Relaxed structures: LaFe3B4O12

One point defect at a time was put into LaFe3B4O12: B vacancy (site 2 of 2); O vacancy (site 2 of 3); Fe vacancy. The perfect cell has 40 atoms. Its lattice was held, and the atoms relaxed.

LaFe3B4O12 (R32), spin-polarized, not the ground state, relaxed in r2SCAN:
{"group": "R32", "cell": {"a": 9.647, "c": 7.657}, "sites": [["B", "3b", 0, 0, 0.5], ["B", "9e", 0, 0.4445, 0.5], ["Fe", "9d", 0, 0.5518, 0], ["La", "3a", 0, 0, 0], ["O", "9e", 0, 0.5876, 0.5], ["O", "9e", 0, 0.8567, 0.5], ["O", "18f", 0.0275, 0.2179, 0.1875]]}

A neutral B vacancy (site 2 of 2) in LaFe3B4O12 (R32), 40-atom cell, spin-polarized, not the ground state, relaxed in r2SCAN:
39
Lattice="0 -5.5694 -5.1044 4.8233 -2.7847 5.1044 -4.8233 -2.7847 5.1044" pbc="T T T"
O 0.752 -6.787 -1.281
O -1.276 -5.569 -1.276
B 0.104 -5.569 -1.276
O 0.752 -4.352 -1.271
Fe -2.628 -4.668 -0.027
O -0.81 -7.436 1.111
O 1.911 -5.323 1.14
O -1.158 -3.993 1.088
O 1.998 -7.686 1.244
B -2.166 -7.464 1.287
B 2.658 -6.46 1.266
O -2.825 -6.237 1.308
B -0.522 -2.785 1.276
O 0.876 -2.785 1.276
O -2.913 -8.601 1.412
O 4.014 -6.488 1.442
O -1.158 -1.576 1.464
Fe 2.192 -1.864 2.533
Fe 2.196 -9.256 2.579
La -0.034 -5.717 2.63
Fe -4.337 -5.549 2.569
O -1.368 -9.7 3.458
O -2.844 -2.521 3.634
O 4.014 -4.576 3.679
O 1.138 -8.354 3.828
B 2.661 -4.658 3.828
B -2.163 -3.697 3.829
O 1.903 -3.507 3.773
O -2.92 -4.847 3.883
O 1.979 -5.833 4.022
O -0.809 -3.778 3.978
O -1.368 -7.009 4.199
La -0.034 -10.992 5.026
Fe -2.631 -6.49 5.124
Fe 0.486 -2.805 5.087
O 0.702 -6.769 6.373
O -1.386 -5.569 6.381
B 0.024 -5.569 6.381
O 0.702 -4.37 6.388

A neutral B vacancy (site 2 of 2) in LaFe3B4O12 (R32), 40-atom cell, spin-polarized, not the ground state, relaxed in PBEsol:
39
Lattice="0 -5.5681 -5.076 4.8221 -2.784 5.076 -4.8221 -2.784 5.076" pbc="T T T"
O 0.76 -6.79 -1.274
O -1.268 -5.568 -1.269
B 0.113 -5.568 -1.269
O 0.76 -4.346 -1.264
Fe -2.627 -4.67 -0.025
O -0.796 -7.424 1.113
O 1.917 -5.324 1.124
O -1.158 -3.996 1.076
O 2.004 -7.696 1.227
B 2.664 -6.468 1.248
B -2.158 -7.452 1.29
O -2.818 -6.224 1.311
B -0.521 -2.784 1.269
O 0.883 -2.784 1.269
O -2.905 -8.596 1.414
O 4.026 -6.496 1.425
O -1.158 -1.572 1.462
Fe 2.194 -1.874 2.519
Fe 2.195 -9.25 2.563
La -0.022 -5.687 2.604
Fe -4.344 -5.549 2.559
O -1.362 -9.74 3.466
O -2.853 -2.505 3.614
O 4.003 -4.571 3.665
O 1.865 -3.526 3.726
O 1.16 -8.352 3.807
B 2.645 -4.662 3.803
B -2.177 -3.69 3.811
O -2.957 -4.826 3.888
O -0.819 -3.781 3.949
O 1.97 -5.847 4
O -1.362 -6.964 4.148
La -0.022 -11.017 5.01
Fe -2.628 -6.478 5.095
Fe 0.478 -2.803 5.055
O 0.699 -6.771 6.344
O -1.393 -5.568 6.345
B 0.023 -5.568 6.345
O 0.699 -4.366 6.346

A neutral O vacancy (site 2 of 3) in LaFe3B4O12 (R32), 40-atom cell, spin-polarized, not the ground state, relaxed in r2SCAN:
39
Lattice="0 -5.5694 -5.1044 4.8233 -2.7847 5.1044 -4.8233 -2.7847 5.1044" pbc="T T T"
La 0.004 -5.574 -5.065
O 0.59 -6.824 -1.311
B 0.609 -5.569 -1.277
O 0.601 -4.314 -1.227
O 1.952 -5.343 0.999
O -0.819 -7.413 1.099
O -1.227 -3.97 1.069
O 1.958 -7.67 1.301
B -2.168 -7.434 1.311
B 2.663 -6.49 1.259
O -2.844 -6.237 1.285
B -0.581 -2.78 1.28
O 0.799 -2.79 1.289
O 4.013 -6.534 1.464
O -1.213 -1.581 1.488
O -2.899 -8.569 1.568
Fe 2.024 -9.381 2.474
La 0.001 -5.566 2.485
Fe -4.327 -5.502 2.499
Fe 2.191 -1.92 2.536
O -1.188 -9.542 3.7
O 4.039 -4.585 3.72
O 0.865 -8.362 3.843
B -0.528 -8.348 3.835
O -2.871 -4.864 3.846
B 2.684 -4.658 3.826
B -2.128 -3.694 3.845
O 1.969 -3.47 3.84
O -2.797 -2.499 3.774
O 1.998 -5.841 3.894
O -0.774 -3.788 3.943
O -1.176 -7.147 3.966
Fe -2.625 -6.425 5.132
Fe 2.012 -7.318 5.193
Fe 0.497 -2.859 5.168
O 0.618 -6.744 6.426
O -1.413 -5.56 6.387
B -0.053 -5.567 6.387
O 0.63 -4.397 6.353

A neutral O vacancy (site 2 of 3) in LaFe3B4O12 (R32), 40-atom cell, spin-polarized, not the ground state, relaxed in PBEsol:
39
Lattice="0 -5.5681 -5.076 4.8221 -2.784 5.076 -4.8221 -2.784 5.076" pbc="T T T"
La 0.007 -5.576 -5.041
O 0.59 -6.83 -1.303
B 0.63 -5.567 -1.278
O 0.605 -4.304 -1.224
O 1.937 -5.345 0.995
O -0.812 -7.41 1.107
O -1.232 -3.978 1.062
O 1.958 -7.675 1.309
B -2.168 -7.431 1.305
B 2.662 -6.489 1.253
O -2.843 -6.228 1.264
B -0.584 -2.779 1.272
O 0.796 -2.79 1.281
O 4.02 -6.535 1.443
O -1.224 -1.575 1.475
O -2.913 -8.563 1.563
Fe 2.019 -9.378 2.449
La 0.003 -5.561 2.477
Fe -4.329 -5.511 2.484
Fe 2.189 -1.921 2.524
O -1.176 -9.549 3.681
O 4.043 -4.582 3.703
O -2.803 -2.491 3.745
O 0.882 -8.359 3.822
B -0.518 -8.348 3.814
O -2.877 -4.861 3.821
B 2.683 -4.657 3.813
B -2.131 -3.692 3.816
O 1.963 -3.471 3.825
O -1.165 -7.139 3.941
O 1.991 -5.846 3.884
O -0.771 -3.787 3.916
Fe -2.625 -6.426 5.101
Fe 0.494 -2.846 5.14
Fe 2.007 -7.318 5.176
O 0.63 -4.39 6.324
O 0.621 -6.744 6.385
O -1.417 -5.558 6.35
B -0.056 -5.564 6.352

A neutral Fe vacancy in LaFe3B4O12 (R32), 40-atom cell, spin-polarized, not the ground state, relaxed in r2SCAN:
{"group": "C2", "cell": {"a": 11.629, "b": 9.647, "c": 7.555, "beta": 103.89}, "sites": [["B", "4c", 0.0166, 0.7143, 0.8116], ["B", "4c", 0.0365, 0.2216, 0.297], ["B", "4c", 0.2447, 0.5007, 0.2634], ["B", "4c", 0.246, 0.5589, 0.7593], ["Fe", "2a", 0, 0.4423, 0], ["Fe", "4c", 0.2212, 0.7808, 0.4509], ["Fe", "4c", 0.2276, 0.2775, 0.9495], ["La", "2a", 0, 0.993, 0], ["La", "2b", 0, 0.4967, 0.5], ["O", "4c", 0.0061, 0.5713, 0.8171], ["O", "4c", 0.0223, 0.0869, 0.2869], ["O", "4c", 0.0393, 0.3044, 0.8407], ["O", "4c", 0.0609, 0.7857, 0.3201], ["O", "4c", 0.105, 0.784, 0.931], ["O", "4c", 0.1132, 0.2963, 0.4331], ["O", "4c", 0.1835, 0.6287, 0.6086], ["O", "4c", 0.1842, 0.4308, 0.1096], ["O", "4c", 0.1926, 0.1236, 0.085], ["O", "4c", 0.1984, 0.9331, 0.5804], ["O", "4c", 0.2422, 0.4154, 0.7576], ["O", "4c", 0.2491, 0.146, 0.7353]]}

A neutral Fe vacancy in LaFe3B4O12 (R32), 40-atom cell, spin-polarized, not the ground state, relaxed in PBEsol:
{"group": "C2", "cell": {"a": 11.579, "b": 9.644, "c": 7.535, "beta": 103.61}, "sites": [["B", "4c", 0.0155, 0.713, 0.812], ["B", "4c", 0.0381, 0.2234, 0.2962], ["B", "4c", 0.2455, 0.5013, 0.2644], ["B", "4c", 0.2469, 0.5586, 0.7607], ["Fe", "2a", 0, 0.4407, 0], ["Fe", "4c", 0.2205, 0.7817, 0.4505], ["Fe", "4c", 0.2291, 0.2778, 0.9499], ["La", "2a", 0, 0.9926, 0], ["La", "2b", 0, 0.4976, 0.5], ["O", "4c", 0.0053, 0.5698, 0.8189], ["O", "4c", 0.0263, 0.0879, 0.2832], ["O", "4c", 0.0391, 0.3076, 0.8395], ["O", "4c", 0.061, 0.783, 0.3238], ["O", "4c", 0.1037, 0.7838, 0.9316], ["O", "4c", 0.1141, 0.2981, 0.4345], ["O", "4c", 0.1828, 0.6266, 0.6093], ["O", "4c", 0.186, 0.4315, 0.109], ["O", "4c", 0.193, 0.1243, 0.082], ["O", "4c", 0.1973, 0.9303, 0.5813], ["O", "4c", 0.2456, 0.4147, 0.7608], ["O", "4c", 0.2489, 0.1469, 0.7329]]}
